Crystal record: AlInGa4As6 (Cm)

This crystal was derived from InGa2As3 (Imm2; itself made from GaAs by substitution) by replacing 50% of the In by Al in an ordered pattern.

How was it computed?
Structure relaxed by PBEsol in our DFT code. Also run on that structure: the hybrid PBE0 (VASP). Relaxed separately: the machine-learned potential SevenNet-0+D3(BJ).

Computing times, on virtual CPUs of a shared Intel Xeon (Granite Rapids) server
Method | k-points | One run
PBEsol (our DFT code) | 5×5×4 | 4.4 min on 1 CPU
r2SCAN (our DFT code) | 5×5×4 | 3.1 min on 2 CPUs
PBE0 (VASP) | 3×3×2 | not given
SevenNet-0+D3(BJ) | n/a | under 1 s on 1 CPU
One run is the wall time to compute the 12-atom cell from scratch, at fixed geometry with those k-points, plus any analysis of its bands, orbitals and charges, which differs between methods.

Where are the atoms?
The crystal is monoclinic (Cm). Its primitive cell in extended XYZ format, in Å:
12
Lattice="2.0246 6.0804 2.8678 -2.0246 6.0804 -2.8678 -4.0495 0 5.7357" pbc="T T T"
Ga -2.021 4.059 2.872
Ga -0.002 10.099 0
Ga -0.002 2.062 0
Ga -2.021 8.102 2.872
As -0.008 4.063 1.445
As -2.016 10.025 4.366
As -2.016 2.135 4.366
As -0.008 8.097 1.445
As -2.117 6.08 4.235
As -1.934 6.08 -1.521
Al -0.005 6.08 -0.003
In -4.046 6.08 0

What does the calculation predict?
Property | Method and value
Band gap (eV) | PBEsol gives 0.46, PBE0 gives 2.04
Formation energy (eV/atom) | PBEsol gives −0.307, SevenNet-0+D3(BJ) gives −0.306
Volume per atom (Å³) | PBEsol gives 23.54, SevenNet-0+D3(BJ) gives 23.72
Bulk modulus (GPa) | PBEsol gives 67, SevenNet-0+D3(BJ) gives 63

In PBEsol the gap is direct in this ordered cell; the valence edge is mainly As p; the conduction edge is mainly Ga s and As s. r2SCAN in our DFT code disagrees on the formation energy, giving −0.467 eV/atom. The tight-binding model GFN1-xTB has no result, as it failed a test of convergence.

What is known of its stability?
At 0 K, PBEsol finds no imaginary vibration at the zone centre.